Monoclinic Na3YLu2S6 from first principles

This crystal was derived from NaYS2 (R-3m) by replacing 66.7% of the Y by Lu in an ordered pattern.

How was it computed?
The geometry is from PBEsol (VASP, 500 eV cutoff) under symmetry constraints. Single-point runs followed with the hybrid HSE06@PBE (GPAW).

Computing times, on virtual CPUs of a shared Intel Xeon server
Method | k-points | One run
PBEsol (VASP) | 4×4×4 | not given
HSE06@PBE (GPAW) | 2×2×2 | 3.1 min on 2 CPUs
One run is the wall time to compute the 12-atom cell from scratch, at fixed geometry with those k-points, plus any analysis of its bands, orbitals and charges, which differs between methods.

The formation energy's elemental references include the S8 molecule. The thermal expansion is from quasi-harmonic theory to first order, for the perfect crystal. Against 85 measured crystals, PBEsol's mean coefficient was typically 8% off in insulators and 12% in metals, mostly too low, and one time in ten a quarter off or more. The phonons were computed in supercells, with k-meshes of their own. The learned potential's expansion is only a rough guide: typically 10% off PBEsol's, and at times a third or more.

What does the calculation predict?
Property | Method and value
Band gap (eV) | PBEsol gives 2.10, HSE06@PBE gives 3.30
Formation energy (eV/atom) | PBEsol gives −1.862
Volume per atom (Å³) | PBEsol gives 21.47
Mean linear thermal expansion coefficient at 300 K (10⁻⁶/K) | PBEsol gives 17.0

In PBEsol the gap is indirect; the valence edge is mainly S p; the conduction edge is mainly Lu d and Y d. The machine-learned potential PET-OMAD-S disagrees on the mean linear thermal expansion coefficient at 300 K, giving 5.4 × 10⁻⁶/K.

What is known of its stability?
At 0 K, PBEsol finds no imaginary vibration at the zone centre.

Where are the atoms?
The crystal is monoclinic (C2/m). Its primitive cell in extended XYZ format, in Å:
12
Lattice="5.8198 -3.36 -0.0004 5.8198 3.3601 -0.0002 -1.9403 1.1202 6.5877" pbc="T T T"
Na 5.823 -3.355 0
Na 3.88 0 0
Na 7.757 -0.005 0
S 5.82 3.329 4.777
S 3.852 0.016 4.779
S 7.787 0.016 4.777
S 5.819 1.152 1.81
S 9.672 1.105 1.809
S 1.967 1.104 1.808
Lu 7.759 2.239 3.293
Lu 3.88 2.241 3.294
Y 5.82 -1.12 3.293